Ag3Bi2 (P-3m1)

This crystal was derived from Au3Bi2 (P-3m1; itself made from Au3In2 by substitution) by replacing Au by Ag.

How was it computed?
Structure relaxed by PBE in the program VASP. Relaxed separately: the machine-learned potential PET-OMAD-S.

Computing times, on virtual CPUs of a shared server
Method | k-points | One run
PBE (VASP) | 8×8×5 | 1.8 min on 1 CPU
PET-OMAD-S | n/a | under 1 s on 1 CPU
One run is the wall time to compute the 5-atom cell from scratch, at fixed geometry with those k-points, plus any analysis of its bands, orbitals and charges, which differs between methods.

A machine-learned potential finds that this structure, once disturbed, distorts and gains at least 20 meV per atom. The density of states is a broadened average over interpolated bands, and can be 20% or more from the value at the Fermi level itself.

Where are the atoms?
The crystal is trigonal (P-3m1). Its primitive cell in extended XYZ format, in Å:
5
Lattice="4.7688 0 0 -2.3844 4.1299 0 0 0 6.3394" pbc="T T T"
Ag 2.384 1.377 5.498
Ag 0 2.753 0.841
Ag 0 0 0
Bi 2.384 1.377 2.201
Bi 0 2.753 4.138

What does the calculation predict?
Property | PBE | PET-OMAD-S
Formation energy (eV/atom) | 0.089 | 0.102
Volume per atom (Å³) | 24.97 | 23.38
Bulk modulus (GPa) | n/a | 71
Density of states at E_F (states/eV per atom) | 0.43 | n/a
Highest phonon at Γ (cm⁻¹) | n/a | 142

It has no band gap in PBE.

What is known of its stability?
At 0 K, local-orbital PBEsol in the program CP2K finds no imaginary vibration at the zone centre, though PET-OMAD-S finds a vibration that is very soft or unstable. In PBE it is unstable against its elements.